Relaxed structures: Ca4ClF7

In Ca4ClF7, every Ca atom was replaced by Mg or Ba. Each began in the structure of Ca4ClF7, and the atoms and the lattice relaxed within its symmetry.

Ca4ClF7 (Pm), relaxed in mBEEF (VASP):
{"group": "Pm", "cell": {"a": 6.247, "b": 3.784, "c": 8.267, "beta": 99.1}, "sites": [["Ca", "1a", 0.258, 0, 0.9743], ["Ca", "1a", 0.7758, 0, 0.5335], ["Ca", "1b", 0.2511, 0.5, 0.4186], ["Ca", "1b", 0.7494, 0.5, 0.1277], ["Cl", "1a", 0.8239, 0, 0.8761], ["F", "1a", 0.4033, 0, 0.5433], ["F", "1a", 0.5538, 0, 0.1651], ["F", "1a", 0.9888, 0, 0.3259], ["F", "1b", 0.004, 0.5, 0.5949], ["F", "1b", 0.1396, 0.5, 0.1312], ["F", "1b", 0.4265, 0.5, 0.9167], ["F", "1b", 0.6258, 0.5, 0.3927]]}

Ca4ClF7 (Pm), relaxed in HSE06 (VASP):
{"group": "Pm", "cell": {"a": 6.202, "b": 3.749, "c": 8.289, "beta": 99.03}, "sites": [["Ca", "1a", 0.2593, 0, 0.9778], ["Ca", "1a", 0.7763, 0, 0.532], ["Ca", "1b", 0.2498, 0.5, 0.4178], ["Ca", "1b", 0.7484, 0.5, 0.1285], ["Cl", "1a", 0.8254, 0, 0.8761], ["F", "1a", 0.4036, 0, 0.5385], ["F", "1a", 0.5552, 0, 0.1635], ["F", "1a", 0.9869, 0, 0.3269], ["F", "1b", 0.0042, 0.5, 0.5919], ["F", "1b", 0.139, 0.5, 0.1339], ["F", "1b", 0.4256, 0.5, 0.9212], ["F", "1b", 0.6264, 0.5, 0.3918]]}

Ca4ClF7 (Pm), relaxed in BLYP+D3 (SIESTA):
{"group": "Pm", "cell": {"a": 6.258, "b": 3.75, "c": 8.02, "beta": 97.45}, "sites": [["Ca", "1a", 0.2775, 0, 0.9529], ["Ca", "1a", 0.7613, 0, 0.5426], ["Ca", "1b", 0.2427, 0.5, 0.4207], ["Ca", "1b", 0.7551, 0.5, 0.1307], ["Cl", "1a", 0.8442, 0, 0.8837], ["F", "1a", 0.3855, 0, 0.5589], ["F", "1a", 0.5483, 0, 0.1612], ["F", "1a", 0.9742, 0, 0.3256], ["F", "1b", 0.1543, 0.5, 0.129], ["F", "1b", 0.4451, 0.5, 0.8935], ["F", "1b", 0.6168, 0.5, 0.3999], ["F", "1b", 0.9951, 0.5, 0.6012]]}

Mg4ClF7 (Pm), relaxed in r2SCAN (our DFT code) (doubtful: two programs disagree under PBEsol):
{"group": "Pm", "cell": {"a": 5.405, "b": 3.157, "c": 9.745, "beta": 99.86}, "sites": [["Cl", "1a", 0.8786, 0, 0.8708], ["F", "1a", 0.0435, 0, 0.3798], ["F", "1a", 0.4338, 0, 0.5682], ["F", "1a", 0.6365, 0, 0.1328], ["F", "1b", 0.1175, 0.5, 0.1268], ["F", "1b", 0.4041, 0.5, 0.9486], ["F", "1b", 0.5426, 0.5, 0.3797], ["F", "1b", 0.9349, 0.5, 0.5674], ["Mg", "1a", 0.2716, 0, 0.0361], ["Mg", "1a", 0.7396, 0, 0.476], ["Mg", "1b", 0.2391, 0.5, 0.475], ["Mg", "1b", 0.7582, 0.5, 0.0388]]}

Mg4ClF7 (Pm), relaxed in PBEsol (our DFT code) (doubtful: two programs disagree under PBEsol):
{"group": "Pm", "cell": {"a": 5.419, "b": 3.16, "c": 10.28, "beta": 100.52}, "sites": [["Cl", "1a", 0.8646, 0, 0.878], ["F", "1a", 0.0519, 0, 0.3847], ["F", "1a", 0.447, 0, 0.5644], ["F", "1a", 0.6277, 0, 0.1275], ["F", "1b", 0.1092, 0.5, 0.1217], ["F", "1b", 0.3915, 0.5, 0.9509], ["F", "1b", 0.5517, 0.5, 0.3846], ["F", "1b", 0.9477, 0.5, 0.5644], ["Mg", "1a", 0.2605, 0, 0.0346], ["Mg", "1a", 0.7503, 0, 0.4762], ["Mg", "1b", 0.2499, 0.5, 0.4755], ["Mg", "1b", 0.7479, 0.5, 0.0375]]}

Mg4ClF7 (Pm), relaxed in mBEEF (VASP):
{"group": "Pm", "cell": {"a": 5.405, "b": 3.158, "c": 9.733, "beta": 100.14}, "sites": [["Cl", "1a", 0.8754, 0, 0.8691], ["F", "1a", 0.0449, 0, 0.3821], ["F", "1a", 0.4369, 0, 0.5705], ["F", "1a", 0.6352, 0, 0.1303], ["F", "1b", 0.1158, 0.5, 0.1244], ["F", "1b", 0.4013, 0.5, 0.9465], ["F", "1b", 0.544, 0.5, 0.3821], ["F", "1b", 0.9379, 0.5, 0.5695], ["Mg", "1a", 0.2692, 0, 0.0335], ["Mg", "1a", 0.7419, 0, 0.4782], ["Mg", "1b", 0.2413, 0.5, 0.4775], ["Mg", "1b", 0.7561, 0.5, 0.0364]]}

Mg4ClF7 (Pm), relaxed in HSE06 (VASP):
{"group": "Pm", "cell": {"a": 5.413, "b": 3.157, "c": 10.338, "beta": 99.34}, "sites": [["Cl", "1a", 0.8804, 0, 0.8775], ["F", "1a", 0.046, 0, 0.3882], ["F", "1a", 0.4335, 0, 0.565], ["F", "1a", 0.6335, 0, 0.1239], ["F", "1b", 0.1146, 0.5, 0.118], ["F", "1b", 0.4047, 0.5, 0.9509], ["F", "1b", 0.5455, 0.5, 0.3882], ["F", "1b", 0.9341, 0.5, 0.5646], ["Mg", "1a", 0.27, 0, 0.0324], ["Mg", "1a", 0.7405, 0, 0.4782], ["Mg", "1b", 0.2401, 0.5, 0.4777], ["Mg", "1b", 0.7572, 0.5, 0.0354]]}

Ba4ClF7 (Pm), relaxed in PBEsol (our DFT code):
{"group": "Pm", "cell": {"a": 6.846, "b": 4.189, "c": 8.45, "beta": 90.92}, "sites": [["Ba", "1a", 0.3036, 0, 0.9276], ["Ba", "1a", 0.7437, 0, 0.5603], ["Ba", "1b", 0.2406, 0.5, 0.3977], ["Ba", "1b", 0.7631, 0.5, 0.1376], ["Cl", "1a", 0.8651, 0, 0.8976], ["F", "1a", 0.3538, 0, 0.581], ["F", "1a", 0.5166, 0, 0.1822], ["F", "1a", 0.9715, 0, 0.3164], ["F", "1b", 0.1572, 0.5, 0.0978], ["F", "1b", 0.5058, 0.5, 0.898], ["F", "1b", 0.6116, 0.5, 0.4163], ["F", "1b", 0.9674, 0.5, 0.5874]]}

Ba4ClF7 (Pm), relaxed in mBEEF (VASP):
{"group": "Pm", "cell": {"a": 6.99, "b": 4.268, "c": 8.571, "beta": 90.91}, "sites": [["Ba", "1a", 0.3046, 0, 0.9276], ["Ba", "1a", 0.7426, 0, 0.5593], ["Ba", "1b", 0.2403, 0.5, 0.4015], ["Ba", "1b", 0.7631, 0.5, 0.1364], ["Cl", "1a", 0.8689, 0, 0.8952], ["F", "1a", 0.3543, 0, 0.5843], ["F", "1a", 0.5214, 0, 0.1787], ["F", "1a", 0.9697, 0, 0.3178], ["F", "1b", 0.1585, 0.5, 0.1032], ["F", "1b", 0.5016, 0.5, 0.8957], ["F", "1b", 0.6097, 0.5, 0.4153], ["F", "1b", 0.9652, 0.5, 0.5849]]}

Ba4ClF7 (Pm), relaxed in HSE06 (VASP):
{"group": "Pm", "cell": {"a": 6.948, "b": 4.245, "c": 8.576, "beta": 91.48}, "sites": [["Ba", "1a", 0.302, 0, 0.931], ["Ba", "1a", 0.744, 0, 0.5575], ["Ba", "1b", 0.2398, 0.5, 0.4018], ["Ba", "1b", 0.7628, 0.5, 0.136], ["Cl", "1a", 0.8649, 0, 0.8955], ["F", "1a", 0.3561, 0, 0.5799], ["F", "1a", 0.5252, 0, 0.1774], ["F", "1a", 0.9726, 0, 0.3187], ["F", "1b", 0.1578, 0.5, 0.1029], ["F", "1b", 0.4989, 0.5, 0.9002], ["F", "1b", 0.6103, 0.5, 0.4136], ["F", "1b", 0.9656, 0.5, 0.5854]]}

Ba4ClF7 (Pm), relaxed in BLYP+D3 (SIESTA):
{"group": "Pm", "cell": {"a": 7.039, "b": 4.237, "c": 8.55, "beta": 90.14}, "sites": [["Ba", "1a", 0.3064, 0, 0.9232], ["Ba", "1a", 0.7366, 0, 0.5677], ["Ba", "1b", 0.2369, 0.5, 0.4026], ["Ba", "1b", 0.7623, 0.5, 0.1381], ["Cl", "1a", 0.8777, 0, 0.8985], ["F", "1a", 0.3452, 0, 0.5872], ["F", "1a", 0.5177, 0, 0.1793], ["F", "1a", 0.9666, 0, 0.3172], ["F", "1b", 0.1667, 0.5, 0.0994], ["F", "1b", 0.5143, 0.5, 0.8752], ["F", "1b", 0.6069, 0.5, 0.4181], ["F", "1b", 0.9627, 0.5, 0.5935]]}
